Relaxed structures: Sc2CS

One point defect at a time was put into Sc2CS: C vacancy; S vacancy; Sc vacancy. The perfect cell has 28 atoms. Its lattice was held, and the atoms relaxed.

A neutral C vacancy in Sc2CS (R-3m), 28-atom cell, relaxed in r2SCAN (VASP):
{"group": "R-3", "cell": {"a": 9.15, "c": 17.762}, "sites": [["C", "18f", 0.0498, 0.8092, 0.6666], ["S", "3b", 0, 0, 0.5], ["S", "18f", 0.0486, 0.8136, 0.165], ["Sc", "6c", 0, 0, 0.2649], ["Sc", "18f", 0.0452, 0.8077, 0.4031], ["Sc", "18f", 0.0518, 0.7967, 0.9284]]}

A neutral C vacancy in Sc2CS (R-3m), 28-atom cell, relaxed in PBEsol (VASP):
{"group": "R-3", "cell": {"a": 9.043, "c": 17.557}, "sites": [["C", "18f", 0.0499, 0.8093, 0.6665], ["S", "3b", 0, 0, 0.5], ["S", "18f", 0.0485, 0.8135, 0.1651], ["Sc", "6c", 0, 0, 0.2645], ["Sc", "18f", 0.0452, 0.8078, 0.4036], ["Sc", "18f", 0.0518, 0.7972, 0.9281]]}

A neutral S vacancy in Sc2CS (R-3m), 28-atom cell, relaxed in r2SCAN (VASP):
{"group": "R-3", "cell": {"a": 9.15, "c": 17.762}, "sites": [["C", "3b", 0, 0, 0.5], ["C", "18f", 0.0462, 0.8084, 0.1668], ["S", "18f", 0.0517, 0.8086, 0.6667], ["Sc", "6c", 0, 0, 0.2354], ["Sc", "18f", 0.0467, 0.8095, 0.4306], ["Sc", "18f", 0.0477, 0.807, 0.9012]]}

A neutral S vacancy in Sc2CS (R-3m), 28-atom cell, relaxed in PBEsol (VASP):
{"group": "R-3", "cell": {"a": 9.043, "c": 17.557}, "sites": [["C", "3b", 0, 0, 0.5], ["C", "18f", 0.046, 0.8087, 0.1666], ["S", "18f", 0.0519, 0.8085, 0.6667], ["Sc", "6c", 0, 0, 0.2361], ["Sc", "18f", 0.0461, 0.8095, 0.4299], ["Sc", "18f", 0.0481, 0.8055, 0.9008]]}

A neutral Sc vacancy in Sc2CS (R-3m), 28-atom cell, relaxed in r2SCAN (VASP):
{"group": "R3", "cell": {"a": 9.15, "c": 17.762}, "sites": [["C", "3a", 0, 0, 0.0005], ["C", "9b", 0.0438, 0.8069, 0.6656], ["C", "9b", 0.1286, 0.4102, 0.0044], ["S", "3a", 0, 0, 0.4987], ["S", "9b", 0.0493, 0.8081, 0.1656], ["S", "9b", 0.144, 0.4299, 0.4997], ["Sc", "3a", 0, 0, 0.7344], ["Sc", "9b", 0.046, 0.8112, 0.4008], ["Sc", "9b", 0.0505, 0.8084, 0.9295], ["Sc", "9b", 0.1404, 0.4256, 0.2629], ["Sc", "9b", 0.1483, 0.43, 0.7392]]}

A neutral Sc vacancy in Sc2CS (R-3m), 28-atom cell, relaxed in PBEsol (VASP):
{"group": "R3", "cell": {"a": 9.043, "c": 17.557}, "sites": [["C", "3a", 0, 0, 0.0002], ["C", "9b", 0.0435, 0.8066, 0.6655], ["C", "9b", 0.1282, 0.4102, 0.0046], ["S", "3a", 0, 0, 0.4988], ["S", "9b", 0.0491, 0.8093, 0.1661], ["S", "9b", 0.1444, 0.4296, 0.4996], ["Sc", "3a", 0, 0, 0.7348], ["Sc", "9b", 0.046, 0.8113, 0.4011], ["Sc", "9b", 0.0508, 0.809, 0.929], ["Sc", "9b", 0.1406, 0.4258, 0.2624], ["Sc", "9b", 0.1476, 0.4299, 0.7392]]}
